In3BNAs3 (Cm)

In3BNAs3 was derived from Ga3BNAs3 (Cm; itself made from GaAs by substitution) by replacing Ga by In.

VASP relaxed the cell in r2SCAN, with PBE PAW potentials (B, N, As, In_d), a 520 eV cutoff, Gaussian smearing of 0.1 eV. A copy was also relaxed with PBEsol (Quantum ESPRESSO) and the machine-learned potential PET-MAD-S 1.6.

Computing times, on virtual CPUs of a shared AMD EPYC server
Method | k-points | One run
r2SCAN (VASP) | 12×12×6 | not given
PBEsol (Quantum ESPRESSO) | 12×12×6 | 7.4 min on 16 CPUs
MS0 (VASP) | 12×12×6 | not given
PET-MAD-S 1.6 | n/a | under 1 s on 1 CPU
One run is the wall time to compute the 8-atom cell from scratch, at fixed geometry with those k-points, plus any analysis of its bands, orbitals and charges, which differs between methods.

The density of states is a broadened average over interpolated bands, and can be 20% or more from the value at the Fermi level itself.

The crystal is monoclinic, Cm (No. 8), with a = 12.837 Å, b = 3.920 Å, c = 6.900 Å, β = 97.9°. Its sites are B 2a (0.2601, 0, 0.680); N 2a (0.3050, 0, 0.495); In 2a (0.0015, 0, 0.983), 2a (0.4774, 0, 0.530), 2a (0.7591, 0, 0.297); As 2a (0.7981, 0, 0.876), 2a (0.0936, 0, 0.680), 2a (0.5552, 0, 0.208).

Property | Method and value
Formation energy (eV/atom) | r2SCAN gives −0.014, PBEsol gives 0.090, PET-MAD-S 1.6 gives −0.001
Volume per atom (Å³) | r2SCAN gives 21.50, PBEsol gives 21.09, PET-MAD-S 1.6 gives 21.31
Bulk modulus (GPa) | PET-MAD-S 1.6 gives 68
Density of states at E_F (states/eV per atom) | r2SCAN gives 0.12, PBEsol gives 0.20

It has no band gap in r2SCAN.

At 0 K, PET-MAD-S 1.6 finds no imaginary vibration in a supercell of 64 atoms.